Relaxed structures: HfTaW2Si2

In HfTaW2Si2, every Hf atom was replaced by Zr or Nb. Each began in the structure of HfTaW2Si2, and the atoms and the lattice relaxed within its symmetry.

HfTaW2Si2 (Fmm2), relaxed in OFR2 (VASP):
{"group": "Fmm2", "cell": {"a": 5.041, "b": 8.7, "c": 8.46}, "sites": [["Hf", "4a", 0, 0, 0.1589], ["Si", "8b", 0.25, 0.25, 0.2526], ["Ta", "4a", 0, 0, 0.832], ["W", "8c", 0, 0.1602, 0.502]]}

HfTaW2Si2 (Fmm2), relaxed in HSE12s (our DFT code):
{"group": "Fmm2", "cell": {"a": 5.057, "b": 8.695, "c": 8.482}, "sites": [["Hf", "4a", 0, 0, 0.1595], ["Si", "8b", 0.25, 0.25, 0.2528], ["Ta", "4a", 0, 0, 0.8304], ["W", "8c", 0, 0.161, 0.5022]]}

ZrTaW2Si2 (Fmm2), relaxed in OFR2 (VASP):
{"group": "Fmm2", "cell": {"a": 5.067, "b": 8.741, "c": 8.465}, "sites": [["Si", "8b", 0.25, 0.25, 0.2528], ["Ta", "4a", 0, 0, 0.8317], ["W", "8c", 0, 0.1603, 0.502], ["Zr", "4a", 0, 0, 0.1587]]}

NbTaW2Si2 (Fmm2), relaxed in OFR2 (VASP):
{"group": "Fmm2", "cell": {"a": 4.992, "b": 8.575, "c": 8.448}, "sites": [["Nb", "4a", 0, 0, 0.1637], ["Si", "8b", 0.25, 0.25, 0.2492], ["Ta", "4a", 0, 0, 0.8394], ["W", "8c", 0, 0.16, 0.4992]]}

NbTaW2Si2 (Fmm2), relaxed in HSE12s (our DFT code):
{"group": "Fmm2", "cell": {"a": 5.001, "b": 8.557, "c": 8.45}, "sites": [["Nb", "4a", 0, 0, 0.1649], ["Si", "8b", 0.25, 0.25, 0.2491], ["Ta", "4a", 0, 0, 0.8388], ["W", "8c", 0, 0.1604, 0.4991]]}

NbTaW2Si2 (Fmm2), held on the lattice of HfTaW2Si2, relaxed in OFR2 (VASP):
{"group": "Fmm2", "cell": {"a": 5.041, "b": 8.7, "c": 8.46}, "sites": [["Nb", "4a", 0, 0, 0.1645], ["Si", "8b", 0.25, 0.25, 0.2493], ["Ta", "4a", 0, 0, 0.8384], ["W", "8c", 0, 0.1593, 0.4993]]}
